Relaxed structures: GeAsSe

One point defect at a time was put into a sheet of GeAsSe: Ge vacancy (site 1 of 2); Se vacancy; As vacancy. The perfect cell has 24 atoms. Its lattice was held, and the atoms relaxed.

A sheet of GeAsSe, relaxed in PBEsol (GPAW):
24
Lattice="5.0321 10.1813 0 -10.0641 0 0 0 0 16.347" pbc="T T F"
Se -4.663 1.633 6.471
Se 0.369 1.633 6.471
Se -2.885 8.549 6.471
Se 2.147 8.549 6.471
As -7.171 4.226 6.772
As -2.139 4.226 6.772
As -5.409 5.956 6.772
As -0.377 5.956 6.772
Ge -8.806 0 7.932
Ge -3.774 0 7.932
Ge -6.062 2.545 8.173
Ge -1.03 2.545 8.173
Ge -1.486 7.636 8.173
Ge 3.546 7.636 8.173
Ge -3.774 5.091 8.415
Ge 1.258 5.091 8.415
As -7.171 0.865 9.575
As -2.139 0.865 9.575
As -5.409 9.316 9.575
As -0.377 9.316 9.575
Se -4.663 3.458 9.876
Se 0.369 3.458 9.876
Se -2.885 6.723 9.876
Se 2.147 6.723 9.876

A neutral Ge vacancy (site 1 of 2) in a sheet of GeAsSe, 24-atom cell, relaxed in PBEsol (GPAW):
23
Lattice="5.0321 10.1813 0 -10.0641 0 0 0 0 16.347" pbc="T T F"
Se -4.549 1.755 6.433
Se 2.033 8.426 6.433
As -2.036 4.119 6.809
As -7.247 4.307 6.792
As -5.334 5.875 6.792
As -0.48 6.062 6.809
Se -8.949 1.622 6.989
Se -3.632 8.559 6.989
Ge -3.774 0 7.862
Ge -6.005 2.685 8.112
Ge 3.489 7.496 8.112
Ge -0.756 2.507 8.234
Ge -1.76 7.674 8.234
Ge -3.686 4.99 8.473
Ge 1.17 5.191 8.473
As -7.616 1.136 9.057
As -4.964 9.045 9.057
As -1.782 0.55 9.323
As -0.734 9.631 9.323
Se -4.61 3.349 9.914
Se 2.094 6.832 9.914
Se 0.266 3.659 10.05
Se -2.782 6.523 10.05

A neutral Se vacancy in a sheet of GeAsSe, 24-atom cell, relaxed in PBEsol (GPAW):
23
Lattice="5.0321 10.1813 0 -10.0641 0 0 0 0 16.347" pbc="T T F"
Se -4.621 1.645 6.528
Se 2.236 8.582 6.526
Se -3.182 8.796 6.496
As -1.963 4.025 6.72
As -0.424 5.961 6.691
As -7.139 4.264 6.763
As -5.348 5.949 6.765
Ge -1.644 7.719 8.016
Ge 1.262 10.169 8.003
Ge -9.054 0.253 8.06
Ge -0.764 2.248 8.155
Ge -6.066 2.572 8.194
Ge 3.617 7.622 8.235
Ge -3.657 4.945 8.337
Ge 1.238 5.163 8.361
As -0.5 9.3 9.51
As -7.205 0.921 9.599
As -2.149 0.849 9.67
As -5.444 9.28 9.733
Se 0.458 3.454 9.816
Se -2.866 6.657 9.764
Se -4.642 3.457 9.883
Se 2.146 6.721 9.882

A neutral As vacancy in a sheet of GeAsSe, 24-atom cell, relaxed in PBEsol (GPAW):
23
Lattice="5.0321 10.1813 0 -10.0641 0 0 0 0 16.347" pbc="T T F"
Se -5.016 1.311 6.251
Se -2.943 8.547 6.535
As -1.843 4.382 6.604
Se 2.294 8.599 6.621
Se 0.259 1.316 6.748
As -5.435 5.932 6.66
As -7.227 4.249 6.824
As -0.142 6.154 6.831
Ge -3.901 0.032 7.894
Ge -6.295 2.294 7.97
Ge -3.645 5.105 8.129
Ge -0.985 2.727 8.18
Ge -1.489 7.672 8.192
Ge -6.117 7.769 8.243
Ge -4.113 9.728 8.295
Ge 1.402 5.248 8.556
As -2.682 1.493 9.513
Se -4.452 3.174 9.512
As -0.393 9.323 9.645
As -7.265 0.775 9.652
Se -2.903 6.624 9.809
Se 0.363 3.608 9.945
Se 2.514 6.798 9.968
